Computed properties of SrAl2P2 (R-3m)

SrAl2P2 was modelled from SrIn2P2 (R-3m) by replacing In by Al.

How was it computed?
The geometry is from HSE06 (our DFT code, 420 eV cutoff) under symmetry constraints. Values from r2SCAN (our DFT code) and r2SCAN+SOC (our DFT code) follow a separate relaxation.

Computing times, on virtual CPUs of a shared AMD EPYC server
Method | k-points | One run
HSE06 (our DFT code) | 8×8×8 | 35 s on 4 CPUs
r2SCAN (our DFT code) | 8×8×8 | 58 s on 1 CPU
r2SCAN+SOC (our DFT code) | 8×8×8 | 49 s on 1 CPU
OFR2 (VASP) | 8×8×8 | not given
CAM-B3LYP (our DFT code) | 4×4×4 | 37 s on 1 CPU
One run is the wall time to compute the 5-atom cell from scratch, at fixed geometry with those k-points, plus any analysis of its bands, orbitals and charges, which differs between methods. Semilocal runs correct the energies, forces and stresses of CAM-B3LYP (our DFT code) for a coarse k-mesh, and a single run's time leaves them out.

The formation energy's elemental references include orthorhombic P.

Where are the atoms?
data_SrAl2P2
_symmetry_space_group_name_H-M 'R-3m'
_symmetry_Int_Tables_number 166
_cell_length_a 3.904
_cell_length_b 3.904
_cell_length_c 25.835
_cell_angle_alpha 90
_cell_angle_beta 90
_cell_angle_gamma 120
loop_
_atom_site_label
_atom_site_fract_x
_atom_site_fract_y
_atom_site_fract_z
P1 0 0 0.2538
Sr1 0 0 0
Al1 0 0 0.4503

What is known of its stability?
At 0 K, HSE06 finds no imaginary vibration at the zone centre.

What does the calculation predict?
Property | Method and value
Band gap (eV) | HSE06 gives 0.64, r2SCAN gives 0.33, r2SCAN+SOC gives 0.33
Formation energy (eV/atom) | HSE06 gives −0.827, r2SCAN gives −0.863, r2SCAN+SOC gives −0.863
Volume per atom (Å³) | HSE06 gives 22.73, r2SCAN gives 22.83, r2SCAN+SOC gives 22.83
Harmonic-mean electron mass (m_e) | r2SCAN gives 0.360, r2SCAN+SOC gives 0.360
Harmonic-mean hole mass (m_e) | r2SCAN gives 0.22, r2SCAN+SOC gives 0.22

CAM-B3LYP typically makes a semiconductor's gap 2.5 eV too wide. The hybrid CAM-B3LYP in our DFT code disagrees on the band gap, giving 3.26 eV. Local-orbital PBEsol+D3(BJ) in the program SIESTA disagrees on the band gap, giving 0.00 eV. RPA@r2SCAN in the program VASP has no result, as it didn't converge within the allowed steps. The cohesive energies that follow leave out zero-point motion and spin-orbit coupling. Auxiliary-field quantum Monte Carlo (AFQMC, in our DFT code with VASP) gives a cohesive energy of 4.03 ± 0.05 eV/atom at the HSE06 geometry, while PBEsol gives 4.17, r2SCAN gives 4.02, Hartree-Fock gives 2.44 and the RPA on Hartree-Fock's orbitals gives 3.71.